Relaxed structures: MoTe2

In MoTe2, one Te atom in 16 was replaced by S, As or Sb. All runs used one cell of 24 atoms, in which the atoms and the lattice relaxed.

S substituting for Te in MoTe2 (P63/mmc), 1 in 16, relaxed in rev-vdW-DF2 (VASP):
{"group": "P3m1", "cell": {"a": 7.017, "c": 14.057}, "sites": [["Mo", "1a", 0, 0, 0.2496], ["Mo", "1c", "2/3", "1/3", 0.7471], ["Mo", "3d", 0.0004, 0.5002, 0.2506], ["Mo", "3d", 0.1607, 0.3214, 0.747], ["S", "1a", 0, 0, 0.6444], ["Te", "1a", 0, 0, 0.8834], ["Te", "1c", "2/3", "1/3", 0.1206], ["Te", "1c", "2/3", "1/3", 0.38], ["Te", "3d", 0.0008, 0.5004, 0.6178], ["Te", "3d", 0.0016, 0.5008, 0.8755], ["Te", "3d", 0.1659, 0.3318, 0.3803], ["Te", "3d", 0.1671, 0.3342, 0.1204]]}

Sb substituting for Te in MoTe2 (P63/mmc), 1 in 16, relaxed in rev-vdW-DF2 (VASP):
{"group": "P3m1", "cell": {"a": 7.095, "c": 13.708}, "sites": [["Mo", "1a", 0, 0, 0.2528], ["Mo", "1c", "2/3", "1/3", 0.7461], ["Mo", "3d", 0.0005, 0.5002, 0.2536], ["Mo", "3d", 0.167, 0.3339, 0.7469], ["Sb", "1a", 0, 0, 0.6134], ["Te", "1a", 0, 0, 0.8775], ["Te", "1c", "2/3", "1/3", 0.1215], ["Te", "1c", "2/3", "1/3", 0.3846], ["Te", "3d", 0.0008, 0.5004, 0.6161], ["Te", "3d", 0.1658, 0.3315, 0.3849], ["Te", "3d", 0.1669, 0.3337, 0.121], ["Te", "3d", 0.5005, 0.001, 0.8788]]}

Sb substituting for Te in MoTe2 (P63/mmc), 1 in 16, relaxed in r2SCAN+rVV10 (VASP):
{"group": "P3m1", "cell": {"a": 7.119, "c": 13.854}, "sites": [["Mo", "1a", 0, 0, 0.2538], ["Mo", "1c", "2/3", "1/3", 0.7449], ["Mo", "3d", 0.0005, 0.5002, 0.2546], ["Mo", "3d", 0.1671, 0.3341, 0.7459], ["Sb", "1a", 0, 0, 0.6159], ["Te", "1a", 0, 0, 0.8738], ["Te", "1c", "2/3", "1/3", 0.1252], ["Te", "1c", "2/3", "1/3", 0.3827], ["Te", "3d", 0.0008, 0.5004, 0.6179], ["Te", "3d", 0.1658, 0.3316, 0.383], ["Te", "3d", 0.1669, 0.3338, 0.1247], ["Te", "3d", 0.5006, 0.0013, 0.8752]]}
